Relaxed structures: Ca2WO5

In Ca2WO5, a fraction x of the Ca atoms was replaced by Sr. Every composition used one cell of 8 atoms with 2 of these sites, and the atoms and the lattice relaxed.

Ca2WO5 (C2), relaxed in PBEsol (VASP):
{"group": "C2", "cell": {"a": 10.634, "b": 4.147, "c": 6.51, "beta": 124.05}, "sites": [["Ca", "4c", 0.1894, 0.0002, 0.7382], ["O", "2a", 0, 0.4951, 0], ["O", "4c", 0.0453, 0.9881, 0.3214], ["O", "4c", 0.21, 0.9997, 0.1233], ["W", "2a", 0, 0.058, 0]]}

Ca2WO5 (C2), relaxed in mBEEF (VASP):
{"group": "C2", "cell": {"a": 10.554, "b": 4.407, "c": 6.521, "beta": 124.65}, "sites": [["Ca", "4c", 0.1966, 0.0069, 0.7423], ["O", "2a", 0, 0.4731, 0], ["O", "4c", 0.0454, 0.9817, 0.3162], ["O", "4c", 0.2114, 0.0049, 0.1275], ["W", "2a", 0, 0.0688, 0]]}

SrCaWO5 (P1), relaxed in PBEsol (VASP):
8
Lattice="5.3576 -2.1836 -0.008 5.3355 2.1249 0.0323 -3.5918 0.0738 5.5091" pbc="T T T"
W 5.375 -1.909 0.003
O 5.414 -0.106 0.035
O 1.771 -0.009 0.712
Ca 7.695 -0.038 1.434
O -0.731 -0.114 1.695
O 7.694 -0.045 3.776
Sr -0.518 0.107 4.025
O 5.308 0.071 4.926

SrCaWO5 (P1), relaxed in mBEEF (VASP):
8
Lattice="5.3598 -2.3453 -0.044 5.3188 2.2371 -0.0199 -3.6329 0.0749 5.4688" pbc="T T T"
W 5.372 -2.017 -0.033
O 5.432 -0.238 0.012
O 1.745 0.001 0.714
Ca 7.617 -0.039 1.327
O -0.734 -0.138 1.657
O 7.648 -0.126 3.689
Sr -0.51 0.121 4.009
O 5.266 0.07 4.765

Sr2WO5 (C2), relaxed in PBEsol (VASP):
{"group": "C2", "cell": {"a": 10.811, "b": 4.517, "c": 6.667, "beta": 122.92}, "sites": [["O", "2a", 0, 0.4675, 0], ["O", "4c", 0.0419, 0.9765, 0.3064], ["O", "4c", 0.2041, 0.0096, 0.1182], ["Sr", "4c", 0.2003, 0.01, 0.7374], ["W", "2a", 0, 0.0694, 0]]}

Sr2WO5 (C2), relaxed in mBEEF (VASP):
{"group": "C2", "cell": {"a": 10.858, "b": 4.723, "c": 6.655, "beta": 123.61}, "sites": [["O", "2a", 0, 0.4507, 0], ["O", "4c", 0.0404, 0.9727, 0.3024], ["O", "4c", 0.2042, 0.0148, 0.1245], ["Sr", "4c", 0.2041, 0.0147, 0.7407], ["W", "2a", 0, 0.0738, 0]]}
